Al4NP3 (Cm)

The starting structure is that of AlP (F-43m), with 1/4 of the P replaced by N in one ordered arrangement.

The geometry is from r2SCAN (our DFT code, 500 eV cutoff) under symmetry constraints. Values from PBEsol (our DFT code) and the machine-learned potential PET-MAD-S 1.6 follow a separate relaxation.

Computing times, on virtual CPUs of a shared Intel Xeon server
Method | k-points | One run
r2SCAN (our DFT code) | 8×8×4 | 2.1 min on 1 CPU
r2SCAN (VASP) | 8×8×4 | not given
PBEsol (our DFT code) | 8×8×4 | 70 s on 1 CPU
r2SCAN+rVV10 (VASP) | 8×8×4 | not given
TASK (VASP) | 8×8×4 | not given
HSE06 (VASP) | 3×3×2 | not given
PET-MAD-S 1.6 | n/a | under 1 s on 1 CPU
One run is the wall time to compute the 8-atom cell from scratch, at fixed geometry with those k-points, plus any analysis of its bands, orbitals and charges, which differs between methods. Semilocal runs correct the energies, forces and stresses of HSE06 (VASP) for a coarse k-mesh, and a single run's time leaves them out.

The formation energy's elemental references include orthorhombic P. The hardness isn't simulated, but is estimated as 0.151 times the shear modulus, by Teter's empirical rule. In tests on known covalent crystals, that was typically within 20% of the measured hardness, and at times 50% off. It leaves out the hardening of real samples by alloying, dopants and other defects.

{"space_group": "Cm (No. 8)", "abc_angstrom": [12.197, 3.673, 6.366], "angles": [90, 100.66, 90], "sites": [["N", "2a", 0.6881, 0, 0.5597], ["Al", "2a", 0.9925, 0, 0.9996], ["Al", "2a", 0.5285, 0, 0.5082], ["Al", "2a", 0.7438, 0, 0.2917], ["Al", "2a", 0.2363, 0, 0.7072], ["P", "2a", 0.4313, 0, 0.7925], ["P", "2a", 0.9416, 0, 0.3289], ["P", "2a", 0.1877, 0, 0.0623]]}

At 0 K, PBEsol finds no imaginary vibration at the zone centre.

Property | r2SCAN | PBEsol | PET-MAD-S 1.6
Formation energy (eV/atom) | −0.778 | −0.635 | −0.765
Bulk modulus (GPa) | n/a | 101 | 99
Vickers hardness estimate (GPa) | n/a | 7.9 | 9.1
Shear modulus (GPa) | n/a | 52 | 60

The tight-binding model GFN1-xTB disagrees on the bulk modulus, giving 73 GPa.